Relaxed structures: La6Sn2NO

In La6Sn2NO, one N atom in 4 was replaced by C, P or As. All runs used one cell of 40 atoms, in which the atoms and the lattice relaxed.

C substituting for N in La6Sn2NO (Fm-3m), 1 in 4, relaxed in r2SCAN:
{"group": "Pm-3m", "cell": {"a": 10.192}, "sites": [["C", "1b", 0.5, 0.5, 0.5], ["La", "6e", 0, 0, 0.252], ["La", "6f", 0.2504, 0.5, 0.5], ["La", "12h", 0, 0.2479, 0.5], ["N", "3d", 0, 0, 0.5], ["O", "1a", 0, 0, 0], ["O", "3c", 0, 0.5, 0.5], ["Sn", "8g", 0.2494, 0.2494, 0.2494]]}

C substituting for N in La6Sn2NO (Fm-3m), 1 in 4, relaxed in PBEsol:
{"group": "Pm-3m", "cell": {"a": 10.052}, "sites": [["C", "1b", 0.5, 0.5, 0.5], ["La", "6e", 0, 0, 0.2517], ["La", "6f", 0.2498, 0.5, 0.5], ["La", "12h", 0, 0.2482, 0.5], ["N", "3d", 0, 0, 0.5], ["O", "1a", 0, 0, 0], ["O", "3c", 0, 0.5, 0.5], ["Sn", "8g", 0.2495, 0.2495, 0.2495]]}

C substituting for N in La6Sn2NO (Fm-3m), 1 in 4, relaxed in r2SCAN+SOC:
{"group": "Pm-3m", "cell": {"a": 10.19}, "sites": [["C", "1b", 0.5, 0.5, 0.5], ["La", "6e", 0, 0, 0.252], ["La", "6f", 0.2504, 0.5, 0.5], ["La", "12h", 0, 0.2479, 0.5], ["N", "3d", 0, 0, 0.5], ["O", "1a", 0, 0, 0], ["O", "3c", 0, 0.5, 0.5], ["Sn", "8g", 0.2494, 0.2494, 0.2494]]}

C substituting for N in La6Sn2NO (Fm-3m), 1 in 4, relaxed in HSE06:
{"group": "Pm-3m", "cell": {"a": 10.167}, "sites": [["C", "1b", 0.5, 0.5, 0.5], ["La", "6e", 0, 0, 0.2523], ["La", "6f", 0.2505, 0.5, 0.5], ["La", "12h", 0, 0.2477, 0.5], ["N", "3d", 0, 0, 0.5], ["O", "1a", 0, 0, 0], ["O", "3c", 0, 0.5, 0.5], ["Sn", "8g", 0.2495, 0.2495, 0.2495]]}

P substituting for N in La6Sn2NO (Fm-3m), 1 in 4, relaxed in r2SCAN:
{"group": "Pm-3m", "cell": {"a": 10.278}, "sites": [["La", "6e", 0, 0, 0.251], ["La", "6f", 0.2348, 0.5, 0.5], ["La", "12h", 0, 0.2448, 0.5], ["N", "3d", 0, 0, 0.5], ["O", "1a", 0, 0, 0], ["O", "3c", 0, 0.5, 0.5], ["P", "1b", 0.5, 0.5, 0.5], ["Sn", "8g", 0.2488, 0.2488, 0.2488]]}

P substituting for N in La6Sn2NO (Fm-3m), 1 in 4, relaxed in PBEsol:
{"group": "Pm-3m", "cell": {"a": 10.138}, "sites": [["La", "6e", 0, 0, 0.2507], ["La", "6f", 0.2344, 0.5, 0.5], ["La", "12h", 0, 0.2451, 0.5], ["N", "3d", 0, 0, 0.5], ["O", "1a", 0, 0, 0], ["O", "3c", 0, 0.5, 0.5], ["P", "1b", 0.5, 0.5, 0.5], ["Sn", "8g", 0.249, 0.249, 0.249]]}

P substituting for N in La6Sn2NO (Fm-3m), 1 in 4, relaxed in r2SCAN+SOC:
{"group": "Pm-3m", "cell": {"a": 10.276}, "sites": [["La", "6e", 0, 0, 0.251], ["La", "6f", 0.2349, 0.5, 0.5], ["La", "12h", 0, 0.2448, 0.5], ["N", "3d", 0, 0, 0.5], ["O", "1a", 0, 0, 0], ["O", "3c", 0, 0.5, 0.5], ["P", "1b", 0.5, 0.5, 0.5], ["Sn", "8g", 0.2488, 0.2488, 0.2488]]}

P substituting for N in La6Sn2NO (Fm-3m), 1 in 4, relaxed in HSE06:
{"group": "Pm-3m", "cell": {"a": 10.254}, "sites": [["La", "6e", 0, 0, 0.2516], ["La", "6f", 0.235, 0.5, 0.5], ["La", "12h", 0, 0.2447, 0.5], ["N", "3d", 0, 0, 0.5], ["O", "1a", 0, 0, 0], ["O", "3c", 0, 0.5, 0.5], ["P", "1b", 0.5, 0.5, 0.5], ["Sn", "8g", 0.2489, 0.2489, 0.2489]]}

As substituting for N in La6Sn2NO (Fm-3m), 1 in 4, relaxed in r2SCAN:
{"group": "Pm-3m", "cell": {"a": 10.307}, "sites": [["As", "1b", 0.5, 0.5, 0.5], ["La", "6e", 0, 0, 0.2507], ["La", "6f", 0.2298, 0.5, 0.5], ["La", "12h", 0, 0.2436, 0.5], ["N", "3d", 0, 0, 0.5], ["O", "1a", 0, 0, 0], ["O", "3c", 0, 0.5, 0.5], ["Sn", "8g", 0.2487, 0.2487, 0.2487]]}

As substituting for N in La6Sn2NO (Fm-3m), 1 in 4, relaxed in PBEsol:
{"group": "Pm-3m", "cell": {"a": 10.168}, "sites": [["As", "1b", 0.5, 0.5, 0.5], ["La", "6e", 0, 0, 0.2504], ["La", "6f", 0.2298, 0.5, 0.5], ["La", "12h", 0, 0.244, 0.5], ["N", "3d", 0, 0, 0.5], ["O", "1a", 0, 0, 0], ["O", "3c", 0, 0.5, 0.5], ["Sn", "8g", 0.2489, 0.2489, 0.2489]]}

As substituting for N in La6Sn2NO (Fm-3m), 1 in 4, relaxed in r2SCAN+SOC:
{"group": "Pm-3m", "cell": {"a": 10.305}, "sites": [["As", "1b", 0.5, 0.5, 0.5], ["La", "6e", 0, 0, 0.2507], ["La", "6f", 0.2299, 0.5, 0.5], ["La", "12h", 0, 0.2436, 0.5], ["N", "3d", 0, 0, 0.5], ["O", "1a", 0, 0, 0], ["O", "3c", 0, 0.5, 0.5], ["Sn", "8g", 0.2487, 0.2487, 0.2487]]}

As substituting for N in La6Sn2NO (Fm-3m), 1 in 4, relaxed in HSE06:
{"group": "Pm-3m", "cell": {"a": 10.284}, "sites": [["As", "1b", 0.5, 0.5, 0.5], ["La", "6e", 0, 0, 0.2512], ["La", "6f", 0.2301, 0.5, 0.5], ["La", "12h", 0, 0.2435, 0.5], ["N", "3d", 0, 0, 0.5], ["O", "1a", 0, 0, 0], ["O", "3c", 0, 0.5, 0.5], ["Sn", "8g", 0.2488, 0.2488, 0.2488]]}
